Relaxed structures: RbLiZnO2

Films of RbLiZnO2 were cut with (100) or (110) faces. Each has the bulk's composition, and bare surfaces. Indices refer to the conventional cell of the ordered crystal (C2/m). The in-plane lattice was held at the bulk's, and all atoms relaxed.

The (100) surface of RbLiZnO2 (C2/m), 14.3 Å film, relaxed in r2SCAN+D4:
30
Lattice="3.3699 0 0 0 8.381 0 0 0 25.7515" pbc="T T F"
Li 0 1.946 6.21
O 1.685 1.852 6.587
Rb 1.685 5.48 6.666
Zn 1.685 0.214 7.681
O 0 7.569 7.802
Zn 1.685 2.853 8.37
O 0 3.937 8.418
O 1.685 1.234 9.536
Li 0 0.35 9.59
Rb 1.685 6.022 9.797
Rb 0 3.014 11.247
Li 1.685 0.325 11.296
O 0 7.789 11.354
Zn 0 6.217 12.557
O 1.685 5.201 12.651
O 1.685 1.4 13.1
Zn 0 0.384 13.195
O 0 7.192 14.397
Rb 0 3.587 14.505
Li 1.685 6.276 14.456
Rb 1.685 0.579 15.955
O 1.685 5.366 16.215
Li 0 6.251 16.161
O 0 2.664 17.333
Zn 1.685 3.747 17.382
O 0 7.413 17.95
Zn 1.685 6.386 18.071
Rb 1.685 1.12 19.086
O 1.685 4.749 19.165
Li 0 4.655 19.542

The (110) surface of RbLiZnO2 (C2/m), 12.7 Å film, relaxed in r2SCAN+D4:
40
Lattice="5.6591 -0.0041 0 -1.9351 7.5124 0 0 0 25.4742" pbc="T T F"
Rb 5.227 0.372 6.473
O 0.248 3.189 6.603
Zn 1.758 3.968 6.937
Li 4.316 3.448 7.384
O 3.097 4.903 7.641
O 1.432 0.724 8.242
Li 0.461 2.332 8.438
Rb 0.044 5.743 8.671
O 4.235 2.47 9.004
Zn 2.611 1.474 9.489
Zn 3.068 4.081 9.576
O 1.351 3.311 9.907
Rb 5.418 0.115 10.353
Li -0.458 3.187 10.532
O 4.12 4.924 10.954
O 2.58 0.705 11.308
Li 1.524 2.425 11.654
Rb 1.162 5.484 11.915
O -0.354 2.353 12.266
Zn 4.098 4.03 12.711
Zn 3.632 1.462 12.763
O 2.426 3.143 13.208
Rb 0.91 0.012 13.559
Li 0.547 3.071 13.82
O -0.508 4.791 14.166
O 3.611 0.568 14.52
Li 2.529 2.309 14.942
Rb 2.313 5.377 15.121
O 0.721 2.185 15.567
Zn 4.663 1.411 15.898
Zn -0.539 4.022 15.985
O 3.496 3.021 16.47
Rb 0.093 7.266 16.803
Li 1.611 3.164 17.037
O 0.64 4.772 17.232
O 4.634 0.589 17.833
Li 3.415 2.044 18.091
Zn 0.313 1.528 18.537
O 1.823 2.307 18.872
Rb 2.503 5.12 19.001
